Relaxed structures: Ta3TiCo2

In Ta3TiCo2, a fraction x of the Ti atoms was replaced by V. Every composition used one cell of 12 atoms with 2 of these sites, and the atoms and the lattice relaxed.

Ta3TiCo2 (Fmm2), relaxed in LDA (VASP):
{"group": "Fmm2", "cell": {"a": 4.899, "b": 8.367, "c": 8.477}, "sites": [["Co", "8b", 0.25, 0.25, 0.2511], ["Ta", "4a", 0, 0, 0.1603], ["Ta", "8c", 0, 0.1615, 0.5], ["Ti", "4a", 0, 0, 0.8375]]}

Ta3TiCo2 (Fmm2), relaxed in r2SCAN-L (VASP):
{"group": "Fmm2", "cell": {"a": 4.995, "b": 8.522, "c": 8.576}, "sites": [["Co", "8b", 0.25, 0.25, 0.2513], ["Ta", "4a", 0, 0, 0.1607], ["Ta", "8c", 0, 0.1617, 0.5001], ["Ti", "4a", 0, 0, 0.8365]]}

Ta3TiCo2 (Fmm2), relaxed in HSE06 (our DFT code):
{"group": "Fmm2", "cell": {"a": 5.03, "b": 8.428, "c": 8.487}, "sites": [["Co", "8b", 0.25, 0.25, 0.2517], ["Ta", "4a", 0, 0, 0.1615], ["Ta", "8c", 0, 0.1623, 0.5], ["Ti", "4a", 0, 0, 0.8351]]}

Ta6TiVCo4 (Amm2), relaxed in PBEsol (our DFT code):
{"group": "Amm2", "cell": {"a": 4.899, "b": 8.44, "c": 8.483}, "sites": [["Co", "8f", 0.2515, 0.2486, 0.2487], ["Ta", "2a", 0, 0, 0.3359], ["Ta", "2b", 0.5, 0, 0.8459], ["Ta", "4d", 0, 0.1605, 0.0001], ["Ta", "4e", 0.5, 0.1615, 0.4998], ["Ti", "2a", 0, 0, 0.6633], ["V", "2b", 0.5, 0, 0.1605]]}

Ta6TiVCo4 (Amm2), relaxed in LDA (VASP):
{"group": "Amm2", "cell": {"a": 4.861, "b": 8.372, "c": 8.424}, "sites": [["Co", "8f", 0.2515, 0.2489, 0.2487], ["Ta", "2a", 0, 0, 0.3363], ["Ta", "2b", 0.5, 0, 0.846], ["Ta", "4d", 0, 0.1604, 0.0003], ["Ta", "4e", 0.5, 0.1612, 0.4997], ["Ti", "2a", 0, 0, 0.6629], ["V", "2b", 0.5, 0, 0.16]]}

Ta6TiVCo4 (Amm2), relaxed in r2SCAN-L (VASP):
{"group": "Amm2", "cell": {"a": 4.951, "b": 8.517, "c": 8.535}, "sites": [["Co", "8f", 0.2514, 0.2483, 0.2484], ["Ta", "2a", 0, 0, 0.3358], ["Ta", "2b", 0.5, 0, 0.8459], ["Ta", "4d", 0, 0.1608, 0.9996], ["Ta", "4e", 0.5, 0.1616, 0.4999], ["Ti", "2a", 0, 0, 0.6641], ["V", "2b", 0.5, 0, 0.1615]]}

Ta6TiVCo4 (Amm2), relaxed in HSE06 (our DFT code):
{"group": "Amm2", "cell": {"a": 4.985, "b": 8.409, "c": 8.453}, "sites": [["Co", "8f", 0.2518, 0.2473, 0.2479], ["Ta", "2a", 0, 0, 0.3355], ["Ta", "2b", 0.5, 0, 0.8457], ["Ta", "4d", 0, 0.1612, 0.9986], ["Ta", "4e", 0.5, 0.1624, 0.5008], ["Ti", "2a", 0, 0, 0.6664], ["V", "2b", 0.5, 0, 0.1621]]}

Ta3VCo2 (Fmm2), relaxed in r2SCAN-L (VASP):
{"group": "Fmm2", "cell": {"a": 4.91, "b": 8.515, "c": 8.484}, "sites": [["Co", "8b", 0.25, 0.25, 0.2477], ["Ta", "4a", 0, 0, 0.3425], ["Ta", "8c", 0, 0.1604, 0.9993], ["V", "4a", 0, 0, 0.6636]]}
